Relaxed structures: MgCu6Al

In MgCu6Al, one Al atom in 6 was replaced by Zn or Hg. All runs used one cell of 48 atoms, in which the atoms and the lattice relaxed.

MgCu6Al (P-6m2), relaxed in HSE06:
{"group": "P-6m2", "cell": {"a": 5.264, "c": 4.309}, "sites": [["Al", "1f", "2/3", "1/3", 0.5], ["Cu", "3j", 0.0013, 0.5006, 0], ["Cu", "3k", 0.172, 0.3441, 0.5], ["Mg", "1a", 0, 0, 0]]}

MgCu6Al (P-6m2), relaxed in HSE03:
{"group": "P-6m2", "cell": {"a": 5.269, "c": 4.31}, "sites": [["Al", "1f", "2/3", "1/3", 0.5], ["Cu", "3j", 0.0012, 0.5006, 0], ["Cu", "3k", 0.172, 0.3441, 0.5], ["Mg", "1a", 0, 0, 0]]}

Zn substituting for Al in MgCu6Al (P-6m2), 1 in 6, relaxed in r2SCAN:
{"group": "P-62m", "cell": {"a": 9.015, "c": 8.48}, "sites": [["Al", "1b", 0, 0, 0.5], ["Al", "2c", "1/3", "2/3", 0], ["Al", "2d", "1/3", "2/3", 0.5], ["Cu", "3f", 0, 0.506, 0], ["Cu", "3g", 0, 0.5058, 0.5], ["Cu", "6i", 0, 0.8321, 0.2501], ["Cu", "6j", 0.1612, 0.828, 0], ["Cu", "6k", 0.1612, 0.8278, 0.5], ["Cu", "12l", 0.1654, 0.6668, 0.2498], ["Mg", "6i", 0, 0.3334, 0.2502], ["Zn", "1a", 0, 0, 0]]}

Zn substituting for Al in MgCu6Al (P-6m2), 1 in 6, relaxed in PBEsol:
{"group": "P-62m", "cell": {"a": 8.986, "c": 8.455}, "sites": [["Al", "1b", 0, 0, 0.5], ["Al", "2c", "1/3", "2/3", 0], ["Al", "2d", "1/3", "2/3", 0.5], ["Cu", "3f", 0, 0.506, 0], ["Cu", "3g", 0, 0.5057, 0.5], ["Cu", "6i", 0, 0.8322, 0.25], ["Cu", "6j", 0.1612, 0.8281, 0], ["Cu", "6k", 0.1612, 0.8279, 0.5], ["Cu", "12l", 0.1653, 0.6668, 0.2498], ["Mg", "6i", 0, 0.3334, 0.2501], ["Zn", "1a", 0, 0, 0]]}

Zn substituting for Al in MgCu6Al (P-6m2), 1 in 6, relaxed in HSE06:
{"group": "P-62m", "cell": {"a": 9.123, "c": 8.609}, "sites": [["Al", "1b", 0, 0, 0.5], ["Al", "2c", "1/3", "2/3", 0], ["Al", "2d", "1/3", "2/3", 0.5], ["Cu", "3f", 0, 0.5056, 0], ["Cu", "3g", 0, 0.5056, 0.5], ["Cu", "6i", 0, 0.8323, 0.2508], ["Cu", "6j", 0.1615, 0.8276, 0], ["Cu", "6k", 0.1616, 0.8279, 0.5], ["Cu", "12l", 0.1661, 0.6665, 0.2498], ["Mg", "6i", 0, 0.3331, 0.2501], ["Zn", "1a", 0, 0, 0]]}

Hg substituting for Al in MgCu6Al (P-6m2), 1 in 6, relaxed in r2SCAN:
{"group": "P-62m", "cell": {"a": 9.056, "c": 8.516}, "sites": [["Al", "1b", 0, 0, 0.5], ["Al", "2c", "1/3", "2/3", 0], ["Al", "2d", "1/3", "2/3", 0.5], ["Cu", "3f", 0, 0.5025, 0], ["Cu", "3g", 0, 0.5056, 0.5], ["Cu", "6i", 0, 0.8265, 0.2568], ["Cu", "6j", 0.1632, 0.8208, 0], ["Cu", "6k", 0.1624, 0.8272, 0.5], ["Cu", "12l", 0.1657, 0.6653, 0.2506], ["Hg", "1a", 0, 0, 0], ["Mg", "6i", 0, 0.3325, 0.2499]]}

Hg substituting for Al in MgCu6Al (P-6m2), 1 in 6, relaxed in PBEsol:
{"group": "P-62m", "cell": {"a": 9.025, "c": 8.489}, "sites": [["Al", "1b", 0, 0, 0.5], ["Al", "2c", "1/3", "2/3", 0], ["Al", "2d", "1/3", "2/3", 0.5], ["Cu", "3f", 0, 0.5026, 0], ["Cu", "3g", 0, 0.5053, 0.5], ["Cu", "6i", 0, 0.8268, 0.2563], ["Cu", "6j", 0.1631, 0.821, 0], ["Cu", "6k", 0.1622, 0.8272, 0.5], ["Cu", "12l", 0.1656, 0.6653, 0.2506], ["Hg", "1a", 0, 0, 0], ["Mg", "6i", 0, 0.3323, 0.2498]]}

Hg substituting for Al in MgCu6Al (P-6m2), 1 in 6, relaxed in HSE06:
{"group": "P-62m", "cell": {"a": 9.159, "c": 8.645}, "sites": [["Al", "1b", 0, 0, 0.5], ["Al", "2c", "1/3", "2/3", 0], ["Al", "2d", "1/3", "2/3", 0.5], ["Cu", "3f", 0, 0.5024, 0], ["Cu", "3g", 0, 0.5055, 0.5], ["Cu", "6i", 0, 0.8276, 0.2568], ["Cu", "6j", 0.1633, 0.8211, 0], ["Cu", "6k", 0.1627, 0.8274, 0.5], ["Cu", "12l", 0.1663, 0.6653, 0.2506], ["Hg", "1a", 0, 0, 0], ["Mg", "6i", 0, 0.3324, 0.2499]]}

Hg substituting for Al in MgCu6Al (P-6m2), 1 in 6, relaxed in HSE03:
{"group": "P-62m", "cell": {"a": 9.166, "c": 8.649}, "sites": [["Al", "1b", 0, 0, 0.5], ["Al", "2c", "1/3", "2/3", 0], ["Al", "2d", "1/3", "2/3", 0.5], ["Cu", "3f", 0, 0.5024, 0], ["Cu", "3g", 0, 0.5055, 0.5], ["Cu", "6i", 0, 0.8275, 0.2569], ["Cu", "6j", 0.1634, 0.8211, 0], ["Cu", "6k", 0.1628, 0.8275, 0.5], ["Cu", "12l", 0.1663, 0.6653, 0.2506], ["Hg", "1a", 0, 0, 0], ["Mg", "6i", 0, 0.3324, 0.2499]]}
